Relaxed structures: SrLa7

Films of SrLa7 with (100) faces were cut to different thicknesses. Each has the bulk's composition, and bare surfaces. The in-plane lattice was held at the bulk's, and all atoms relaxed.

SrLa7 (Immm), relaxed in PBEsol:
{"group": "Immm", "cell": {"a": 3.688, "b": 11.365, "c": 13.791}, "sites": [["La", "2d", 0, 0.5, 0], ["La", "4j", 0, 0.5, 0.2516], ["La", "8l", 0, 0.2245, 0.3691], ["Sr", "2a", 0, 0, 0]]}

The (100) surface of SrLa7 (Immm), 5.5 Å film, relaxed in r2SCAN:
24
Lattice="11.777 0 0 0 14.1371 0 0 0 16.689" pbc="T T F"
Sr 5.888 7.069 6.231
La 0 3.397 6.453
La 0 10.74 6.453
La 3.39 1.989 6.575
La 8.387 1.989 6.575
La 0 7.069 6.625
La 3.39 12.148 6.575
La 8.387 12.148 6.575
Sr 0 0 8.345
La 5.888 0 8.345
La 5.888 3.58 8.345
La 2.672 5.169 8.345
La 9.105 5.169 8.345
La 2.672 8.968 8.345
La 9.105 8.968 8.345
La 5.888 10.557 8.345
La 3.39 1.989 10.114
La 8.387 1.989 10.114
La 0 7.069 10.064
La 3.39 12.148 10.114
La 8.387 12.148 10.114
La 0 3.397 10.236
La 0 10.74 10.236
Sr 5.888 7.069 10.458

The (100) surface of SrLa7 (Immm), 5.5 Å film, relaxed in PBEsol:
24
Lattice="11.3653 0 0 0 13.7917 0 0 0 16.689" pbc="T T F"
Sr 5.683 6.896 6.294
La 0 3.348 6.509
La 0 10.443 6.509
La 3.279 1.931 6.606
La 8.086 1.931 6.606
La 0 6.896 6.618
La 3.279 11.861 6.606
La 8.086 11.861 6.606
Sr 0 0 8.345
La 5.683 0 8.345
La 5.683 3.471 8.345
La 2.577 5.082 8.345
La 8.788 5.082 8.345
La 2.577 8.71 8.345
La 8.788 8.71 8.345
La 5.683 10.321 8.345
La 3.279 1.931 10.083
La 8.086 1.931 10.083
La 0 6.896 10.071
La 3.279 11.861 10.083
La 8.086 11.861 10.083
La 0 3.348 10.18
La 0 10.443 10.18
Sr 5.683 6.896 10.395

The (100) surface of SrLa7 (Immm), 7.4 Å film, relaxed in r2SCAN:
32
Lattice="11.777 0 0 0 14.1371 0 0 0 18.5336" pbc="T T F"
Sr 5.888 7.069 6.137
La 0 3.501 6.328
La 0 10.636 6.328
La 0 7.069 6.543
La 3.472 2.034 6.696
La 8.305 2.034 6.696
La 3.472 12.103 6.696
La 8.305 12.103 6.696
Sr 0 0 8.027
La 2.722 5.257 8.317
La 9.055 5.257 8.317
La 2.722 8.88 8.317
La 9.055 8.88 8.317
La 5.888 0 8.556
La 5.888 3.642 8.611
La 5.888 10.495 8.611
La 0 3.426 9.923
La 0 10.711 9.923
La 0 7.069 9.977
La 3.166 1.811 10.216
La 8.611 1.811 10.216
La 3.166 12.326 10.216
La 8.611 12.326 10.216
Sr 5.888 7.069 10.507
La 2.416 5.035 11.837
La 9.361 5.035 11.837
La 2.416 9.102 11.837
La 9.361 9.102 11.837
La 5.888 0 11.991
La 5.888 3.568 12.206
La 5.888 10.569 12.206
Sr 0 0 12.396

The (100) surface of SrLa7 (Immm), 7.4 Å film, relaxed in PBEsol:
32
Lattice="11.3653 0 0 0 13.7917 0 0 0 18.5336" pbc="T T F"
Sr 5.683 6.896 6.249
La 0 3.44 6.453
La 0 10.352 6.453
La 0 6.896 6.607
La 3.363 1.967 6.789
La 8.002 1.967 6.789
La 3.363 11.825 6.789
La 8.002 11.825 6.789
Sr 0 0 8.121
La 2.648 5.143 8.32
La 8.717 5.143 8.32
La 2.648 8.649 8.32
La 8.717 8.649 8.32
La 5.683 0 8.567
La 5.683 3.507 8.662
La 5.683 10.285 8.662
La 0 3.389 9.872
La 0 10.403 9.872
La 0 6.896 9.967
La 3.034 1.753 10.213
La 8.331 1.753 10.213
La 3.034 12.039 10.213
La 8.331 12.039 10.213
Sr 5.683 6.896 10.413
La 2.32 4.929 11.744
La 9.046 4.929 11.744
La 2.32 8.863 11.744
La 9.046 8.863 11.744
La 5.683 0 11.927
La 5.683 3.456 12.08
La 5.683 10.335 12.08
Sr 0 0 12.284

The (100) surface of SrLa7 (Immm), 9.2 Å film, relaxed in r2SCAN:
40
Lattice="11.777 0 0 0 14.1371 0 0 0 20.3781" pbc="T T F"
Sr 5.888 7.069 6.043
La 0 3.545 6.423
La 0 10.592 6.423
La 3.411 2.054 6.618
La 8.366 2.054 6.618
La 3.411 12.083 6.618
La 8.366 12.083 6.618
La 0 7.069 6.673
Sr 0 0 7.956
La 2.686 5.264 8.348
La 9.091 5.264 8.348
La 2.686 8.873 8.348
La 9.091 8.873 8.348
La 5.888 0 8.366
La 5.888 3.588 8.392
La 5.888 10.549 8.392
La 3.232 1.88 10.189
La 8.545 1.88 10.189
La 0 3.354 10.189
La 0 7.069 10.189
Sr 5.888 7.069 10.189
La 0 10.784 10.189
La 3.232 12.258 10.189
La 8.545 12.258 10.189
La 5.888 0 12.012
La 5.888 3.588 11.986
La 2.686 5.264 12.03
La 9.091 5.264 12.03
La 2.686 8.873 12.03
La 9.091 8.873 12.03
La 5.888 10.549 11.986
Sr 0 0 12.422
La 0 7.069 13.705
La 3.411 2.054 13.76
La 8.366 2.054 13.76
La 3.411 12.083 13.76
La 8.366 12.083 13.76
La 0 3.545 13.955
La 0 10.592 13.955
Sr 5.888 7.069 14.335

The (100) surface of SrLa7 (Immm), 9.2 Å film, relaxed in PBEsol:
40
Lattice="11.3653 0 0 0 13.7917 0 0 0 20.3781" pbc="T T F"
Sr 5.683 6.896 6.185
La 0 3.453 6.578
La 0 10.339 6.578
La 3.325 1.97 6.731
La 8.041 1.97 6.731
La 3.325 11.822 6.731
La 8.041 11.822 6.731
La 0 6.896 6.755
Sr 0 0 8.044
La 2.606 5.156 8.39
La 8.759 5.156 8.39
La 2.606 8.636 8.39
La 8.759 8.636 8.39
La 5.683 0 8.473
La 5.683 3.457 8.476
La 5.683 10.335 8.476
La 3.045 1.847 10.189
La 8.32 1.847 10.189
La 0 3.339 10.189
La 0 6.896 10.189
Sr 5.683 6.896 10.189
La 0 10.453 10.189
La 3.045 11.944 10.189
La 8.32 11.944 10.189
La 5.683 0 11.905
La 5.683 3.457 11.902
La 5.683 10.335 11.902
La 2.606 5.156 11.988
La 8.759 5.156 11.988
La 2.606 8.636 11.988
La 8.759 8.636 11.988
Sr 0 0 12.334
La 3.325 1.97 13.647
La 8.041 1.97 13.647
La 0 6.896 13.623
La 3.325 11.822 13.647
La 8.041 11.822 13.647
La 0 3.453 13.8
La 0 10.339 13.8
Sr 5.683 6.896 14.193
